Relaxed structures: PdNi

In PdNi, every Pd atom was replaced by Cu, Mo or Pt. Each began in the structure of PdNi, and the atoms and the lattice relaxed within its symmetry.

PdNi (P-6m2), spin-polarized, relaxed in PBEsol (VASP):
{"group": "P-6m2", "cell": {"a": 2.657, "c": 4.173}, "sites": [["Ni", "1a", 0, 0, 0], ["Pd", "1d", "1/3", "2/3", 0.5]]}

PdNi (P-6m2), spin-polarized, relaxed in LDA (Quantum ESPRESSO):
{"group": "P-6m2", "cell": {"a": 2.636, "c": 4.128}, "sites": [["Ni", "1a", 0, 0, 0], ["Pd", "1d", "1/3", "2/3", 0.5]]}

PdNi (P-6m2), spin-polarized, relaxed in r2SCAN (VASP):
{"group": "P-6m2", "cell": {"a": 2.697, "c": 4.157}, "sites": [["Ni", "1a", 0, 0, 0], ["Pd", "1d", "1/3", "2/3", 0.5]]}

PdNi (P-6m2), spin-polarized, relaxed in PBE (SIESTA):
{"group": "P-6m2", "cell": {"a": 2.696, "c": 4.227}, "sites": [["Ni", "1a", 0, 0, 0], ["Pd", "1d", "1/3", "2/3", 0.5]]}

CuNi (P-6m2), relaxed in PBEsol (VASP):
{"group": "P-6m2", "cell": {"a": 2.468, "c": 4.093}, "sites": [["Cu", "1d", "1/3", "2/3", 0.5], ["Ni", "1a", 0, 0, 0]]}

MoNi (P-6m2), unstable to distortion according to a learned potential, relaxed in LDA (Quantum ESPRESSO):
{"group": "P-6m2", "cell": {"a": 2.637, "c": 4.199}, "sites": [["Mo", "1d", "1/3", "2/3", 0.5], ["Ni", "1a", 0, 0, 0]]}

MoNi (P-6m2), unstable to distortion according to a learned potential, relaxed in r2SCAN (VASP):
{"group": "P-6m2", "cell": {"a": 2.67, "c": 4.276}, "sites": [["Mo", "1d", "1/3", "2/3", 0.5], ["Ni", "1a", 0, 0, 0]]}

MoNi (P-6m2), unstable to distortion according to a learned potential, relaxed in PBE (SIESTA):
{"group": "P-6m2", "cell": {"a": 2.686, "c": 4.286}, "sites": [["Mo", "1d", "1/3", "2/3", 0.5], ["Ni", "1a", 0, 0, 0]]}

PtNi (P-6m2), spin-polarized, relaxed in PBEsol (VASP):
{"group": "P-6m2", "cell": {"a": 2.685, "c": 4.183}, "sites": [["Ni", "1a", 0, 0, 0], ["Pt", "1d", "1/3", "2/3", 0.5]]}

PtNi (P-6m2), spin-polarized, relaxed in r2SCAN (VASP):
{"group": "P-6m2", "cell": {"a": 2.721, "c": 4.164}, "sites": [["Ni", "1a", 0, 0, 0], ["Pt", "1d", "1/3", "2/3", 0.5]]}

CuNi (P-6m2), held on the lattice of PdNi, spin-polarized, relaxed in PBEsol (VASP):
{"group": "P-6m2", "cell": {"a": 2.657, "c": 4.173}, "sites": [["Cu", "1d", "1/3", "2/3", 0.5], ["Ni", "1a", 0, 0, 0]]}

CuNi (P-6m2), held on the lattice of PdNi, spin-polarized, relaxed in LDA (Quantum ESPRESSO):
{"group": "P-6m2", "cell": {"a": 2.636, "c": 4.128}, "sites": [["Cu", "1d", "1/3", "2/3", 0.5], ["Ni", "1a", 0, 0, 0]]}

CuNi (P-6m2), held on the lattice of PdNi, spin-polarized, relaxed in r2SCAN (VASP):
{"group": "P-6m2", "cell": {"a": 2.697, "c": 4.157}, "sites": [["Cu", "1d", "1/3", "2/3", 0.5], ["Ni", "1a", 0, 0, 0]]}
